Relaxed structures: Nb2S3Te

A uniaxial stress strained a sheet of Nb2S3Te along a shortest lattice vector. Positive strain is tensile. The atoms and the rest of the lattice relaxed, so that the only stress is the imposed one.

A sheet of Nb2S3Te, relaxed in LDA (GPAW):
6
Lattice="3.2604 0 0 0 5.8407 0 0 0 16.5578" pbc="T T F"
Te 1.63 4.608 6.481
S 0 1.658 6.947
Nb 1.63 0.739 8.486
Nb 0 3.515 8.518
S 1.63 4.581 9.933
S 0 1.652 10.057

A sheet of Nb2S3Te, relaxed in mBEEF (VASP):
6
Lattice="3.4172 0 0 0 5.9312 0 0 0 16.5578" pbc="T T F"
Te 1.709 4.652 6.583
S 0 1.685 6.932
Nb 1.709 0.803 8.471
Nb 0 3.551 8.522
S 1.709 4.684 9.872
S 0 1.638 10.041

A sheet of Nb2S3Te, -1.6% uniaxial strain along a shortest lattice vector, relaxed in r2SCAN (VASP):
6
Lattice="3.3829 0 0 0 5.9788 0 0 0 16.5578" pbc="T T F"
Te 1.691 4.701 6.531
S 0 1.695 6.93
Nb 1.691 0.798 8.478
Nb 0 3.572 8.522
S 1.691 4.715 9.895
S 0 1.668 10.064

A sheet of Nb2S3Te, -1.6% uniaxial strain along a shortest lattice vector, relaxed in PBEsol (VASP):
6
Lattice="3.2319 0 0 0 5.9142 0 0 0 16.5578" pbc="T T F"
Te 1.616 4.675 6.447
S 0 1.682 6.933
Nb 1.616 0.741 8.489
Nb 0 3.548 8.518
S 1.616 4.638 9.958
S 0 1.68 10.076

A sheet of Nb2S3Te, -1.6% uniaxial strain along a shortest lattice vector, relaxed in LDA (GPAW):
6
Lattice="3.2096 0 0 0 5.8588 0 0 0 16.5578" pbc="T T F"
Te 1.605 4.629 6.459
S 0 1.666 6.946
Nb 1.605 0.725 8.49
Nb 0 3.528 8.514
S 1.605 4.591 9.952
S 0 1.667 10.059

A sheet of Nb2S3Te, -1.6% uniaxial strain along a shortest lattice vector, relaxed in mBEEF (VASP):
6
Lattice="3.3645 0 0 0 5.9571 0 0 0 16.5578" pbc="T T F"
Te 1.682 4.683 6.557
S 0 1.693 6.93
Nb 1.682 0.8 8.473
Nb 0 3.552 8.523
S 1.682 4.7 9.884
S 0 1.658 10.053

A sheet of Nb2S3Te, -1.6% uniaxial strain along a shortest lattice vector, relaxed in HSE06 (VASP):
6
Lattice="3.3516 0 0 0 5.9474 0 0 0 16.5578" pbc="T T F"
Te 1.676 4.681 6.546
S 0 1.689 6.925
Nb 1.676 0.8 8.478
Nb 0 3.529 8.521
S 1.676 4.704 9.889
S 0 1.658 10.061

A sheet of Nb2S3Te, -0.8% uniaxial strain along a shortest lattice vector, relaxed in r2SCAN (VASP):
6
Lattice="3.4104 0 0 0 5.9639 0 0 0 16.5578" pbc="T T F"
Te 1.705 4.682 6.547
S 0 1.691 6.93
Nb 1.705 0.8 8.476
Nb 0 3.572 8.521
S 1.705 4.705 9.889
S 0 1.657 10.057

A sheet of Nb2S3Te, -0.8% uniaxial strain along a shortest lattice vector, relaxed in PBEsol (VASP):
6
Lattice="3.2582 0 0 0 5.9053 0 0 0 16.5578" pbc="T T F"
Te 1.629 4.665 6.457
S 0 1.678 6.933
Nb 1.629 0.749 8.487
Nb 0 3.54 8.52
S 1.629 4.633 9.948
S 0 1.673 10.076

A sheet of Nb2S3Te, -0.8% uniaxial strain along a shortest lattice vector, relaxed in LDA (GPAW):
6
Lattice="3.2357 0 0 0 5.8518 0 0 0 16.5578" pbc="T T F"
Te 1.618 4.619 6.473
S 0 1.662 6.943
Nb 1.618 0.736 8.486
Nb 0 3.518 8.518
S 1.618 4.59 9.94
S 0 1.659 10.06

A sheet of Nb2S3Te, -0.8% uniaxial strain along a shortest lattice vector, relaxed in mBEEF (VASP):
6
Lattice="3.3918 0 0 0 5.943 0 0 0 16.5578" pbc="T T F"
Te 1.696 4.664 6.574
S 0 1.689 6.929
Nb 1.696 0.802 8.471
Nb 0 3.552 8.522
S 1.696 4.692 9.877
S 0 1.647 10.046

A sheet of Nb2S3Te, -0.8% uniaxial strain along a shortest lattice vector, relaxed in HSE06 (VASP):
6
Lattice="3.3788 0 0 0 5.9258 0 0 0 16.5578" pbc="T T F"
Te 1.689 4.651 6.569
S 0 1.681 6.925
Nb 1.689 0.801 8.477
Nb 0 3.534 8.515
S 1.689 4.688 9.883
S 0 1.643 10.052

A sheet of Nb2S3Te, +0.8% uniaxial strain along a shortest lattice vector, relaxed in r2SCAN (VASP):
6
Lattice="3.4654 0 0 0 5.9361 0 0 0 16.5578" pbc="T T F"
Te 1.733 4.655 6.562
S 0 1.681 6.934
Nb 1.733 0.804 8.475
Nb 0 3.564 8.521
S 1.733 4.683 9.879
S 0 1.64 10.049

A sheet of Nb2S3Te, +0.8% uniaxial strain along a shortest lattice vector, relaxed in PBEsol (VASP):
6
Lattice="3.3108 0 0 0 5.883 0 0 0 16.5578" pbc="T T F"
Te 1.655 4.64 6.477
S 0 1.669 6.936
Nb 1.655 0.759 8.484
Nb 0 3.532 8.523
S 1.655 4.617 9.931
S 0 1.657 10.07

A sheet of Nb2S3Te, +0.8% uniaxial strain along a shortest lattice vector, relaxed in LDA (GPAW):
6
Lattice="3.2878 0 0 0 5.8305 0 0 0 16.5578" pbc="T T F"
Te 1.644 4.595 6.495
S 0 1.654 6.946
Nb 1.644 0.746 8.483
Nb 0 3.509 8.521
S 1.644 4.576 9.922
S 0 1.643 10.054

A sheet of Nb2S3Te, +0.8% uniaxial strain along a shortest lattice vector, relaxed in mBEEF (VASP):
6
Lattice="3.4465 0 0 0 5.9168 0 0 0 16.5578" pbc="T T F"
Te 1.723 4.638 6.59
S 0 1.679 6.934
Nb 1.723 0.807 8.471
Nb 0 3.546 8.522
S 1.723 4.672 9.866
S 0 1.629 10.039

A sheet of Nb2S3Te, +0.8% uniaxial strain along a shortest lattice vector, relaxed in HSE06 (VASP):
6
Lattice="3.4333 0 0 0 5.8995 0 0 0 16.5578" pbc="T T F"
Te 1.717 4.626 6.58
S 0 1.669 6.931
Nb 1.717 0.805 8.476
Nb 0 3.527 8.515
S 1.717 4.668 9.875
S 0 1.627 10.043

A sheet of Nb2S3Te, +1.6% uniaxial strain along a shortest lattice vector, relaxed in r2SCAN (VASP):
6
Lattice="3.4929 0 0 0 5.9215 0 0 0 16.5578" pbc="T T F"
Te 1.746 4.642 6.566
S 0 1.675 6.937
Nb 1.746 0.806 8.475
Nb 0 3.56 8.522
S 1.746 4.67 9.875
S 0 1.632 10.046

A sheet of Nb2S3Te, +1.6% uniaxial strain along a shortest lattice vector, relaxed in PBEsol (VASP):
6
Lattice="3.3371 0 0 0 5.8709 0 0 0 16.5578" pbc="T T F"
Te 1.669 4.625 6.491
S 0 1.665 6.938
Nb 1.669 0.762 8.481
Nb 0 3.53 8.523
S 1.669 4.609 9.923
S 0 1.649 10.064

A sheet of Nb2S3Te, +1.6% uniaxial strain along a shortest lattice vector, relaxed in LDA (GPAW):
6
Lattice="3.3139 0 0 0 5.8184 0 0 0 16.5578" pbc="T T F"
Te 1.657 4.581 6.509
S 0 1.65 6.947
Nb 1.657 0.75 8.48
Nb 0 3.507 8.521
S 1.657 4.568 9.914
S 0 1.635 10.049

A sheet of Nb2S3Te, +1.6% uniaxial strain along a shortest lattice vector, relaxed in mBEEF (VASP):
6
Lattice="3.4739 0 0 0 5.9028 0 0 0 16.5578" pbc="T T F"
Te 1.737 4.626 6.594
S 0 1.674 6.936
Nb 1.737 0.809 8.471
Nb 0 3.54 8.523
S 1.737 4.661 9.861
S 0 1.621 10.036

A sheet of Nb2S3Te, +1.6% uniaxial strain along a shortest lattice vector, relaxed in HSE06 (VASP):
6
Lattice="3.4606 0 0 0 5.8863 0 0 0 16.5578" pbc="T T F"
Te 1.73 4.613 6.586
S 0 1.663 6.934
Nb 1.73 0.807 8.477
Nb 0 3.522 8.514
S 1.73 4.657 9.871
S 0 1.621 10.039

A sheet of Nb2S3Te, +1.6% uniaxial strain along a shortest lattice vector, other dimensions held, relaxed in r2SCAN (VASP):
6
Lattice="3.4929 0 0 0 5.9505 0 0 0 16.5578" pbc="T T F"
Te 1.746 4.665 6.57
S 0 1.685 6.938
Nb 1.746 0.81 8.475
Nb 0 3.573 8.523
S 1.746 4.696 9.871
S 0 1.64 10.044

A sheet of Nb2S3Te, +1.6% uniaxial strain along a shortest lattice vector, other dimensions held, relaxed in PBEsol (VASP):
6
Lattice="3.3371 0 0 0 5.8941 0 0 0 16.5578" pbc="T T F"
Te 1.669 4.644 6.496
S 0 1.671 6.938
Nb 1.669 0.767 8.482
Nb 0 3.539 8.523
S 1.669 4.628 9.918
S 0 1.656 10.064

A sheet of Nb2S3Te, +1.6% uniaxial strain along a shortest lattice vector, other dimensions held, relaxed in LDA (GPAW):
6
Lattice="3.3139 0 0 0 5.8421 0 0 0 16.5578" pbc="T T F"
Te 1.657 4.6 6.513
S 0 1.657 6.948
Nb 1.657 0.753 8.48
Nb 0 3.517 8.522
S 1.657 4.588 9.91
S 0 1.641 10.048

A sheet of Nb2S3Te, +1.6% uniaxial strain along a shortest lattice vector, other dimensions held, relaxed in mBEEF (VASP):
6
Lattice="3.4739 0 0 0 5.93 0 0 0 16.5578" pbc="T T F"
Te 1.737 4.647 6.598
S 0 1.683 6.937
Nb 1.737 0.812 8.471
Nb 0 3.554 8.524
S 1.737 4.684 9.857
S 0 1.629 10.034

A sheet of Nb2S3Te, +1.6% uniaxial strain along a shortest lattice vector, other dimensions held, relaxed in HSE06 (VASP):
6
Lattice="3.4606 0 0 0 5.9126 0 0 0 16.5578" pbc="T T F"
Te 1.73 4.631 6.591
S 0 1.671 6.933
Nb 1.73 0.811 8.477
Nb 0 3.534 8.515
S 1.73 4.684 9.866
S 0 1.628 10.039
